CoRuCuAl (I-4m2)

This crystal was derived from CoNiCuAl (I-4m2; itself made from Co2NiAl by substitution) by replacing Ni by Ru.

Method
PBEsol: plane-wave DFT, gave the structure
SevenNet-l3i5: machine-learned potential, relaxed for itself

Computing times, on virtual CPUs of a shared Intel Xeon (Granite Rapids) server
Method | k-points | One run
PBEsol | 14×14×14 | 1.9 min on 4 CPUs
SevenNet-l3i5 | n/a | under 1 s on 1 CPU
One run is the wall time to compute the 4-atom cell from scratch, at fixed geometry with those k-points, plus any analysis of its bands, orbitals and charges, which differs between methods.

The Fermi velocity is from interpolated bands, which at times puts it 10 to 20% too low. The density of states is a broadened average over interpolated bands, and can be 20% or more from the value at the Fermi level itself. Bulk CoRuCuAl was computed with parallel spins. At its relaxed geometry under PBEsol, one antiparallel start ends about 25 meV per magnetic atom higher, and no other order was tried.

Structure
The crystal is tetragonal (I-4m2). Its primitive cell in extended XYZ format, in Å:
4
Lattice="1.8737 1.8737 3.4762 -1.8737 -1.8737 3.4762 1.8737 -1.8737 -3.4762" pbc="T T T"
Al 0 0 0
Co 0 -1.874 1.738
Ru 0 0 3.476
Cu 1.874 0 1.738

Properties
Property | Method and value
Formation energy (eV/atom) | PBEsol gives −0.076, SevenNet-l3i5 gives −0.166
Spin moment per atom (μB) | PBEsol gives 0.42
Volume per atom (Å³) | PBEsol gives 12.20, SevenNet-l3i5 gives 12.73
Bulk modulus (GPa) | SevenNet-l3i5 gives 187
Density of states at E_F (states/eV per atom) | PBEsol gives 1.00
Mean Fermi velocity (10⁵ m/s) | PBEsol gives 2.3

It has no band gap in PBEsol, and the states at the Fermi level are mainly Co d and Ru d.

Stability
At 0 K, SevenNet-l3i5 finds no imaginary vibration in a supercell of 32 atoms.